Relaxed structures: Pd2Ge

In Pd2Ge, a fraction x of the Ge atoms was replaced by Si. Every composition used one cell of 9 atoms with 3 of these sites, and the atoms and the lattice relaxed.

Pd2Ge (P-62m), relaxed in PBEsol (Quantum ESPRESSO):
{"group": "P-62m", "cell": {"a": 6.697, "c": 3.415}, "sites": [["Ge", "1b", 0, 0, 0.5], ["Ge", "2c", "1/3", "2/3", 0], ["Pd", "3f", 0, 0.2702, 0], ["Pd", "3g", 0, 0.6093, 0.5]]}
